Relaxed structures: YPd2Si2

Films of YPd2Si2 with (100) faces were cut to different thicknesses. Each has the bulk's composition, and bare surfaces. The in-plane lattice was held at the bulk's, and all atoms relaxed.

YPd2Si2 (I4/mmm), relaxed in r2SCAN+SOC:
{"group": "I4/mmm", "cell": {"a": 4.131, "c": 9.941}, "sites": [["Pd", "4d", 0, 0.5, 0.25], ["Si", "4e", 0, 0, 0.3831], ["Y", "2a", 0, 0, 0]]}

The (100) surface of YPd2Si2 (I4/mmm), 6.1 Å film, relaxed in r2SCAN:
15
Lattice="9.941 0 0 0 4.1308 0 0 0 17.0956" pbc="T T F"
Si 1.193 2.065 6.337
Si 8.748 2.065 6.337
Pd 2.378 0 6.626
Pd 7.563 0 6.626
Y 4.97 2.065 6.685
Y 0 0 8.548
Si 3.786 0 8.548
Si 6.155 0 8.548
Pd 2.423 2.065 8.548
Pd 7.518 2.065 8.548
Y 4.97 2.065 10.411
Pd 2.378 0 10.469
Pd 7.563 0 10.469
Si 1.193 2.065 10.759
Si 8.748 2.065 10.759

The (100) surface of YPd2Si2 (I4/mmm), 6.1 Å film, relaxed in PBEsol:
15
Lattice="9.9165 0 0 0 4.0943 0 0 0 17.0956" pbc="T T F"
Si 1.197 2.047 6.352
Si 8.719 2.047 6.352
Pd 2.377 0 6.632
Pd 7.539 0 6.632
Y 4.958 2.047 6.699
Y 0 0 8.548
Si 3.777 0 8.548
Si 6.14 0 8.548
Pd 2.414 2.047 8.548
Pd 7.502 2.047 8.548
Y 4.958 2.047 10.396
Pd 2.377 0 10.464
Pd 7.539 0 10.464
Si 1.197 2.047 10.743
Si 8.719 2.047 10.743

The (100) surface of YPd2Si2 (I4/mmm), 6.1 Å film, relaxed in r2SCAN+SOC:
15
Lattice="9.9412 0 0 0 4.1306 0 0 0 17.0956" pbc="T T F"
Si 1.194 2.065 6.337
Si 8.747 2.065 6.337
Pd 2.378 0 6.626
Pd 7.563 0 6.626
Y 4.971 2.065 6.685
Y 0 0 8.548
Si 3.786 0 8.548
Si 6.155 0 8.548
Pd 2.424 2.065 8.548
Pd 7.518 2.065 8.548
Y 4.971 2.065 10.411
Pd 2.378 0 10.47
Pd 7.563 0 10.47
Si 1.194 2.065 10.758
Si 8.747 2.065 10.758

The (100) surface of YPd2Si2 (I4/mmm), 8.2 Å film, relaxed in r2SCAN:
20
Lattice="9.941 0 0 0 4.1308 0 0 0 19.1434" pbc="T T F"
Si 1.206 2.065 6.349
Si 8.734 2.065 6.349
Pd 2.375 0 6.618
Pd 7.566 0 6.618
Y 4.97 2.065 6.687
Y 0 0 8.485
Si 3.801 0 8.527
Si 6.14 0 8.527
Pd 2.457 2.065 8.546
Pd 7.484 2.065 8.546
Pd 2.513 0 10.597
Pd 7.428 0 10.597
Si 1.17 2.065 10.617
Si 8.771 2.065 10.617
Y 4.97 2.065 10.659
Y 0 0 12.456
Pd 2.595 2.065 12.525
Pd 7.346 2.065 12.525
Si 3.764 0 12.794
Si 6.177 0 12.794

The (100) surface of YPd2Si2 (I4/mmm), 8.2 Å film, relaxed in PBEsol:
20
Lattice="9.9165 0 0 0 4.0943 0 0 0 19.1434" pbc="T T F"
Si 1.209 2.047 6.369
Si 8.707 2.047 6.369
Pd 2.375 0 6.635
Pd 7.542 0 6.635
Y 4.958 2.047 6.706
Y 0 0 8.494
Si 3.792 0 8.54
Si 6.124 0 8.54
Pd 2.453 2.047 8.553
Pd 7.463 2.047 8.553
Pd 2.505 0 10.59
Pd 7.412 0 10.59
Si 1.166 2.047 10.604
Y 4.958 2.047 10.649
Si 8.75 2.047 10.604
Y 0 0 12.438
Pd 2.584 2.047 12.508
Pd 7.333 2.047 12.508
Si 3.749 0 12.774
Si 6.168 0 12.774

The (100) surface of YPd2Si2 (I4/mmm), 8.2 Å film, relaxed in r2SCAN+SOC:
20
Lattice="9.9412 0 0 0 4.1306 0 0 0 19.1434" pbc="T T F"
Si 1.207 2.065 6.349
Si 8.734 2.065 6.349
Pd 2.376 0 6.618
Pd 7.566 0 6.618
Y 4.971 2.065 6.688
Y 0 0 8.486
Si 3.801 0 8.527
Si 6.141 0 8.527
Pd 2.458 2.065 8.546
Pd 7.483 2.065 8.546
Pd 2.513 0 10.597
Pd 7.428 0 10.597
Si 1.17 2.065 10.616
Si 8.771 2.065 10.616
Y 4.971 2.065 10.658
Y 0 0 12.456
Pd 2.595 2.065 12.525
Pd 7.346 2.065 12.525
Si 3.764 0 12.795
Si 6.178 0 12.795

The (100) surface of YPd2Si2 (I4/mmm), 10.2 Å film, relaxed in r2SCAN:
25
Lattice="9.941 0 0 0 4.1308 0 0 0 21.1912" pbc="T T F"
Si 1.194 2.065 6.328
Si 8.747 2.065 6.328
Pd 2.367 0 6.608
Pd 7.574 0 6.608
Y 4.97 2.065 6.671
Y 0 0 8.521
Si 3.796 0 8.531
Si 6.145 0 8.531
Pd 2.471 2.065 8.528
Pd 7.47 2.065 8.528
Pd 2.503 0 10.596
Pd 7.438 0 10.596
Si 1.142 2.065 10.596
Y 4.97 2.065 10.596
Si 8.799 2.065 10.596
Y 0 0 12.67
Si 3.796 0 12.661
Si 6.145 0 12.661
Pd 2.471 2.065 12.663
Pd 7.47 2.065 12.663
Y 4.97 2.065 14.52
Pd 2.367 0 14.583
Pd 7.574 0 14.583
Si 1.194 2.065 14.864
Si 8.747 2.065 14.864

The (100) surface of YPd2Si2 (I4/mmm), 10.2 Å film, relaxed in PBEsol:
25
Lattice="9.9165 0 0 0 4.0943 0 0 0 21.1912" pbc="T T F"
Si 1.198 2.047 6.358
Si 8.719 2.047 6.358
Pd 2.366 0 6.636
Pd 7.55 0 6.636
Y 4.958 2.047 6.706
Y 0 0 8.533
Pd 2.461 2.047 8.544
Pd 7.456 2.047 8.544
Si 3.788 0 8.555
Si 6.128 0 8.555
Pd 2.487 0 10.596
Pd 7.43 0 10.596
Si 1.142 2.047 10.596
Y 4.958 2.047 10.596
Si 8.775 2.047 10.596
Si 3.788 0 12.636
Si 6.128 0 12.636
Pd 2.461 2.047 12.648
Pd 7.456 2.047 12.648
Y 0 0 12.658
Y 4.958 2.047 14.485
Pd 2.366 0 14.555
Pd 7.55 0 14.555
Si 1.198 2.047 14.833
Si 8.719 2.047 14.833

The (100) surface of YPd2Si2 (I4/mmm), 10.2 Å film, relaxed in r2SCAN+SOC:
25
Lattice="9.9412 0 0 0 4.1306 0 0 0 21.1912" pbc="T T F"
Si 1.195 2.065 6.328
Si 8.746 2.065 6.328
Pd 2.367 0 6.609
Pd 7.575 0 6.609
Y 4.971 2.065 6.672
Y 0 0 8.521
Si 3.796 0 8.531
Si 6.145 0 8.531
Pd 2.471 2.065 8.528
Pd 7.471 2.065 8.528
Pd 2.503 0 10.596
Pd 7.438 0 10.596
Si 1.143 2.065 10.596
Y 4.971 2.065 10.596
Si 8.799 2.065 10.596
Y 0 0 12.671
Si 3.796 0 12.66
Si 6.145 0 12.66
Pd 2.471 2.065 12.663
Pd 7.471 2.065 12.663
Y 4.971 2.065 14.519
Pd 2.367 0 14.582
Pd 7.575 0 14.582
Si 1.195 2.065 14.863
Si 8.746 2.065 14.863

The (100) surface of YPd2Si2 (I4/mmm), 12.3 Å film, relaxed in r2SCAN:
30
Lattice="9.941 0 0 0 4.1308 0 0 0 23.239" pbc="T T F"
Si 1.204 2.065 6.303
Si 8.737 2.065 6.303
Pd 2.36 0 6.595
Pd 7.581 0 6.595
Y 4.97 2.065 6.664
Y 0 0 8.502
Si 3.793 0 8.514
Si 6.148 0 8.514
Pd 2.465 2.065 8.519
Pd 7.476 2.065 8.519
Pd 2.489 0 10.579
Pd 7.452 0 10.579
Si 1.155 2.065 10.601
Y 4.97 2.065 10.59
Si 8.786 2.065 10.601
Y 0 0 12.649
Si 3.815 0 12.638
Si 6.126 0 12.638
Pd 2.482 2.065 12.66
Pd 7.459 2.065 12.66
Pd 2.506 0 14.72
Pd 7.435 0 14.72
Si 1.178 2.065 14.725
Y 4.97 2.065 14.737
Si 8.763 2.065 14.725
Y 0 0 16.575
Pd 2.61 2.065 16.644
Pd 7.331 2.065 16.644
Si 3.767 0 16.936
Si 6.174 0 16.936

The (100) surface of YPd2Si2 (I4/mmm), 12.3 Å film, relaxed in PBEsol:
30
Lattice="9.9165 0 0 0 4.0943 0 0 0 23.239" pbc="T T F"
Si 1.205 2.047 6.347
Si 8.711 2.047 6.347
Pd 2.361 0 6.636
Pd 7.555 0 6.636
Y 4.958 2.047 6.706
Y 0 0 8.531
Si 3.786 0 8.548
Si 6.13 0 8.548
Pd 2.456 2.047 8.548
Pd 7.461 2.047 8.548
Pd 2.478 0 10.59
Pd 7.438 0 10.59
Si 1.151 2.047 10.611
Y 4.958 2.047 10.595
Si 8.765 2.047 10.611
Y 0 0 12.644
Si 3.807 0 12.628
Si 6.11 0 12.628
Pd 2.48 2.047 12.649
Pd 7.436 2.047 12.649
Pd 2.502 0 14.691
Pd 7.414 0 14.691
Si 1.172 2.047 14.691
Y 4.958 2.047 14.708
Si 8.744 2.047 14.691
Y 0 0 16.533
Pd 2.597 2.047 16.603
Pd 7.319 2.047 16.603
Si 3.753 0 16.892
Si 6.163 0 16.892

The (100) surface of YPd2Si2 (I4/mmm), 12.3 Å film, relaxed in r2SCAN+SOC:
30
Lattice="9.9412 0 0 0 4.1306 0 0 0 23.239" pbc="T T F"
Si 1.204 2.065 6.305
Si 8.738 2.065 6.305
Pd 2.361 0 6.596
Pd 7.58 0 6.596
Y 4.971 2.065 6.666
Y 0 0 8.502
Si 3.793 0 8.515
Si 6.149 0 8.515
Pd 2.465 2.065 8.519
Pd 7.476 2.065 8.519
Pd 2.489 0 10.58
Pd 7.453 0 10.58
Si 1.155 2.065 10.601
Y 4.971 2.065 10.591
Si 8.786 2.065 10.601
Y 0 0 12.648
Si 3.815 0 12.638
Si 6.126 0 12.638
Pd 2.482 2.065 12.659
Pd 7.459 2.065 12.659
Pd 2.506 0 14.72
Pd 7.436 0 14.72
Si 1.178 2.065 14.724
Y 4.971 2.065 14.737
Si 8.763 2.065 14.724
Y 0 0 16.574
Pd 2.609 2.065 16.643
Pd 7.332 2.065 16.643
Si 3.767 0 16.934
Si 6.174 0 16.934
